Relaxed structures: InSbSeTe2

In InSbSeTe2, a fraction x of the In atoms was replaced by Ga. Every composition used one cell of 10 atoms with 2 of these sites, and the atoms and the lattice relaxed.

InSbSeTe2 (Cm), relaxed in rVV10 (our DFT code):
{"group": "Cm", "cell": {"a": 7.403, "b": 4.277, "c": 10.111, "beta": 104.13}, "sites": [["In", "2a", 0.0952, 0.5, 0.7854], ["Sb", "2a", 0.4003, 0, 0.2007], ["Se", "2a", 0.2166, 0, 0.6498], ["Te", "2a", 0.2928, 0.5, 0.3782], ["Te", "2a", 0.4952, 0.5, 0.9859]]}

InSbSeTe2 (Cm), relaxed in r2SCAN+D3(BJ) (VASP):
{"group": "Cm", "cell": {"a": 7.218, "b": 4.168, "c": 10.2, "beta": 103.66}, "sites": [["In", "2a", 0.0971, 0.5, 0.7912], ["Sb", "2a", 0.3979, 0, 0.1937], ["Se", "2a", 0.2205, 0, 0.6615], ["Te", "2a", 0.2891, 0.5, 0.3672], ["Te", "2a", 0.4953, 0.5, 0.9863]]}

GaSbSeTe2 (Cm), relaxed in rVV10 (our DFT code):
{"group": "Cm", "cell": {"a": 7.282, "b": 4.206, "c": 10.536, "beta": 103.35}, "sites": [["Ga", "2a", 0.449, 0.5, 0.2489], ["Sb", "2a", 0.1326, 0, 0.7962], ["Se", "2a", 0.1478, 0.5, 0.345], ["Te", "2a", 0.364, 0.5, 0.9906], ["Te", "2a", 0.4066, 0, 0.6192]]}
